Relaxed structures: InAlSb2

The amount of Pb in strained InAlSb2 was varied, by putting it in place of one Al atom in cells of 32 and 16 atoms. In each cell the atoms and the lattice normal to the strained plane relaxed.

Pb substituting for Al in InAlSb2 (P-4m2), under +1% of biaxial strain in the (001) plane, 12.5% Pb, relaxed in PBEsol (VASP):
{"group": "I-42m", "cell": {"a": 12.802, "c": 12.77}, "sites": [["Al", "2b", 0, 0, 0.5], ["Al", "4c", 0, 0.5, 0], ["Al", "8i", 0.2469, 0.2469, 0.499], ["In", "16j", 0.002, 0.2533, 0.7472], ["Pb", "2a", 0, 0, 0], ["Sb", "8i", 0.1238, 0.1238, 0.6169], ["Sb", "8i", 0.1351, 0.1351, 0.1271], ["Sb", "16j", 0.1242, 0.3749, 0.8847]]}

Pb substituting for Al in InAlSb2 (P-4m2), under +1% of biaxial strain in the (001) plane, 25% Pb, relaxed in PBEsol (VASP):
{"group": "I-4m2", "cell": {"a": 9.052, "c": 12.943}, "sites": [["Al", "2b", 0, 0, 0.5], ["Al", "4f", 0, 0.5, 0.0027], ["In", "8h", 0.2476, 0.2524, 0.25], ["Pb", "2a", 0, 0, 0], ["Sb", "8i", 0, 0.2491, 0.3833], ["Sb", "8i", 0, 0.2685, 0.8749]]}
